Relaxed structures from a DFT study of Te on Se's site in WSe2 (P63/mmc)

They can include metastable forms and reference structures, such as a clean host or a free molecule. Learned potentials proposed many of the starting structures, and made any amorphous part.

A periodic cell (Se35TeW18), relaxed in r2SCAN+rVV10:
54
Lattice="9.9001 0 0 4.95 8.5737 0 0 0 13.1509" pbc="T T T"
Se 1.652 0.953 1.621
Se 4.953 0.952 1.618
Se 8.255 0.953 1.621
Se 3.304 3.81 1.619
Se 6.603 3.81 1.618
Se 9.904 3.808 1.621
Se 4.953 6.667 1.618
Se 8.255 6.667 1.618
Se 11.553 6.668 1.619
W 3.299 1.899 3.278
W 6.595 1.9 3.278
W 9.897 1.898 3.285
W 4.948 4.756 3.28
W 8.245 4.757 3.278
W 11.55 4.757 3.279
W 6.598 7.611 3.277
W 9.897 7.614 3.28
W 13.197 7.611 3.278
Se 1.66 0.947 4.936
Se 8.247 0.947 4.937
Se 4.954 0.951 4.939
Se 3.305 3.81 4.941
Se 6.603 3.81 4.94
Se 9.904 3.816 4.936
Se 4.955 6.667 4.94
Se 8.254 6.667 4.939
Se 11.554 6.667 4.94
Te 9.902 1.902 7.987
Se 3.317 1.901 8.214
Se 6.58 1.901 8.215
Se 4.948 4.758 8.214
Se 8.236 4.777 8.215
Se 11.558 4.775 8.215
Se 6.609 7.596 8.216
Se 9.896 7.616 8.225
Se 13.188 7.599 8.214
W 1.682 0.937 9.869
W 8.233 0.941 9.869
W 4.955 0.953 9.886
W 3.306 3.812 9.875
W 6.603 3.812 9.876
W 9.904 3.844 9.868
W 4.954 6.667 9.875
W 8.255 6.669 9.888
W 11.554 6.67 9.886
Se 3.299 1.903 11.54
Se 6.6 1.904 11.54
Se 9.901 1.902 11.49
Se 4.947 4.758 11.536
Se 8.244 4.755 11.541
Se 11.552 4.757 11.539
Se 6.594 7.612 11.541
Se 9.899 7.616 11.547
Se 13.202 7.615 11.54

A periodic cell (Se75TeW38), relaxed in r2SCAN+rVV10:
114
Lattice="-11.5501 -8.5737 0 -13.2001 5.7158 0 -6.6001 0 -13.1509" pbc="T T T"
Se -16.501 -7.623 -11.532
Se -24.751 -4.765 -11.532
Se -21.453 -4.763 -11.534
Se -18.151 -4.764 -11.532
Se -14.849 -4.763 -11.534
Se -26.399 -1.907 -11.532
Se -23.101 -1.906 -11.53
Se -19.802 -1.904 -11.532
Se -16.501 -1.904 -11.532
Se -13.201 -1.906 -11.531
Se -9.903 -1.908 -11.532
Se -24.751 0.952 -11.53
Se -21.452 0.952 -11.53
Se -18.151 0.952 -11.53
Se -14.85 0.952 -11.532
Se -11.554 0.951 -11.534
Se -8.251 0.951 -11.532
Se -19.801 3.807 -11.533
Se -16.499 3.808 -11.533
W -18.15 -6.668 -9.866
W -14.846 -6.667 -9.871
W -26.4 -3.811 -9.866
W -23.101 -3.81 -9.866
W -19.804 -3.808 -9.871
W -16.497 -3.808 -9.87
W -13.199 -3.81 -9.865
W -24.749 -0.952 -9.865
W -21.451 -0.952 -9.865
W -18.15 -0.953 -9.866
W -14.85 -0.952 -9.866
W -11.55 -0.952 -9.866
W -8.25 -0.957 -9.87
W -23.1 1.905 -9.865
W -19.8 1.904 -9.865
W -16.499 1.904 -9.866
W -13.201 1.906 -9.866
W -9.904 1.907 -9.871
W -18.15 4.759 -9.87
Se -16.493 -7.627 -8.212
Se -21.452 -4.764 -8.203
Se -18.151 -4.755 -8.212
Se -14.85 -4.763 -8.202
Se -11.551 -4.764 -8.199
Se -26.4 -1.906 -8.201
Se -23.101 -1.906 -8.2
Se -19.801 -1.906 -8.201
Se -16.5 -1.905 -8.201
Se -13.2 -1.906 -8.2
Se -9.901 -1.906 -8.201
Se -8.258 0.948 -8.211
Se -21.451 0.952 -8.199
Se -18.15 0.951 -8.2
Se -14.85 0.952 -8.199
Se -11.552 0.953 -8.202
Se -19.801 3.809 -8.202
Se -16.5 3.809 -8.202
Se -13.201 3.81 -8.2
Te -18.151 -6.667 -5.157
Se -14.825 -6.667 -4.938
Se -11.546 -6.668 -4.934
Se -23.105 -3.807 -4.934
Se -19.815 -3.788 -4.938
Se -16.486 -3.788 -4.938
Se -13.195 -3.808 -4.935
Se -9.902 -3.813 -4.934
Se -11.554 -0.953 -4.932
Se -8.263 -0.975 -4.937
Se -4.939 -0.976 -4.938
Se -21.452 -0.949 -4.934
Se -18.15 -0.949 -4.932
Se -14.848 -0.949 -4.932
Se -19.801 1.9 -4.934
Se -16.499 1.902 -4.932
Se -13.205 1.906 -4.932
Se -9.927 1.907 -4.937
Se -14.848 4.762 -4.932
W -13.193 -7.623 -3.266
W -21.456 -4.76 -3.272
W -14.846 -4.761 -3.273
W -11.55 -4.765 -3.268
W -8.253 -4.764 -3.267
W -18.151 -4.731 -3.281
W -23.101 -1.904 -3.267
W -19.803 -1.899 -3.266
W -16.498 -1.898 -3.265
W -13.201 -1.905 -3.267
W -9.907 -1.912 -3.265
W -6.602 -1.912 -3.272
W -8.282 0.934 -3.279
W -4.923 0.935 -3.281
W -18.151 0.951 -3.267
W -14.851 0.952 -3.265
W -11.56 0.951 -3.265
W -16.497 3.804 -3.265
W -13.202 3.81 -3.267
Se -6.601 1.906 -1.654
Se -14.846 -6.666 -1.606
Se -11.547 -6.668 -1.601
Se -23.1 -3.809 -1.603
Se -19.805 -3.807 -1.605
Se -16.496 -3.808 -1.606
Se -13.2 -3.811 -1.604
Se -9.902 -3.813 -1.6
Se -6.601 -3.81 -1.603
Se -21.452 -0.95 -1.601
Se -18.15 -0.95 -1.6
Se -14.848 -0.951 -1.6
Se -11.552 -0.953 -1.6
Se -8.251 -0.958 -1.604
Se -4.951 -0.958 -1.605
Se -16.5 1.903 -1.6
Se -13.203 1.907 -1.6
Se -9.906 1.909 -1.604
Se -14.849 4.763 -1.6

A periodic cell (Se35TeW18), relaxed in HSE06:
54
Lattice="9.9001 0 0 4.95 8.5737 0 0 0 13.1509" pbc="T T T"
Se 1.651 0.952 1.63
Se 4.952 0.951 1.628
Se 8.254 0.952 1.631
Se 3.304 3.81 1.628
Se 6.602 3.809 1.628
Se 9.903 3.807 1.631
Se 4.952 6.666 1.627
Se 8.254 6.666 1.627
Se 11.552 6.667 1.628
W 3.3 1.9 3.278
W 6.596 1.9 3.278
W 9.898 1.898 3.285
W 4.948 4.757 3.28
W 8.246 4.758 3.278
W 11.55 4.758 3.278
W 6.598 7.612 3.277
W 9.898 7.614 3.28
W 13.198 7.612 3.278
Se 1.659 0.946 4.927
Se 8.246 0.947 4.927
Se 4.953 0.951 4.93
Se 3.304 3.809 4.931
Se 6.602 3.809 4.931
Se 9.902 3.816 4.927
Se 4.954 6.666 4.931
Se 8.253 6.666 4.93
Se 11.553 6.666 4.93
Te 9.903 1.903 7.996
Se 3.318 1.901 8.224
Se 6.581 1.901 8.225
Se 4.949 4.759 8.224
Se 8.237 4.777 8.225
Se 11.559 4.776 8.224
Se 6.61 7.597 8.225
Se 9.898 7.617 8.235
Se 13.189 7.6 8.224
W 1.681 0.936 9.869
W 8.232 0.94 9.869
W 4.954 0.953 9.886
W 3.306 3.811 9.875
W 6.602 3.812 9.876
W 9.903 3.843 9.868
W 4.954 6.667 9.875
W 8.254 6.668 9.888
W 11.553 6.67 9.886
Se 3.3 1.904 11.531
Se 6.601 1.904 11.53
Se 9.902 1.902 11.481
Se 4.948 4.758 11.527
Se 8.245 4.756 11.531
Se 11.553 4.758 11.53
Se 6.595 7.613 11.532
Se 9.9 7.617 11.538
Se 13.203 7.615 11.53

A periodic cell (Se35TeW18), relaxed in DD-RSH-CAM:
54
Lattice="9.9001 0 0 4.95 8.5737 0 0 0 13.1509" pbc="T T T"
Se 1.651 0.952 1.63
Se 4.953 0.951 1.627
Se 8.254 0.953 1.631
Se 3.304 3.81 1.628
Se 6.602 3.81 1.627
Se 9.903 3.807 1.631
Se 4.952 6.666 1.627
Se 8.254 6.667 1.627
Se 11.552 6.667 1.628
W 3.3 1.9 3.278
W 6.596 1.901 3.278
W 9.898 1.898 3.285
W 4.949 4.757 3.28
W 8.246 4.758 3.278
W 11.551 4.758 3.278
W 6.599 7.612 3.277
W 9.898 7.614 3.28
W 13.198 7.612 3.278
Se 1.659 0.946 4.927
Se 8.246 0.947 4.928
Se 4.953 0.951 4.93
Se 3.304 3.809 4.931
Se 6.603 3.809 4.931
Se 9.903 3.816 4.927
Se 4.954 6.666 4.931
Se 8.253 6.666 4.93
Se 11.553 6.666 4.931
Te 9.902 1.903 7.996
Se 3.318 1.901 8.224
Se 6.58 1.901 8.224
Se 4.949 4.759 8.223
Se 8.237 4.777 8.224
Se 11.559 4.776 8.224
Se 6.61 7.597 8.225
Se 9.897 7.617 8.234
Se 13.189 7.6 8.224
W 1.681 0.936 9.869
W 8.232 0.94 9.869
W 4.954 0.953 9.886
W 3.305 3.811 9.875
W 6.602 3.812 9.876
W 9.903 3.843 9.868
W 4.953 6.667 9.875
W 8.254 6.668 9.888
W 11.553 6.67 9.886
Se 3.299 1.904 11.531
Se 6.601 1.904 11.53
Se 9.901 1.902 11.481
Se 4.948 4.758 11.527
Se 8.245 4.756 11.532
Se 11.553 4.757 11.53
Se 6.595 7.612 11.532
Se 9.9 7.616 11.538
Se 13.203 7.615 11.531
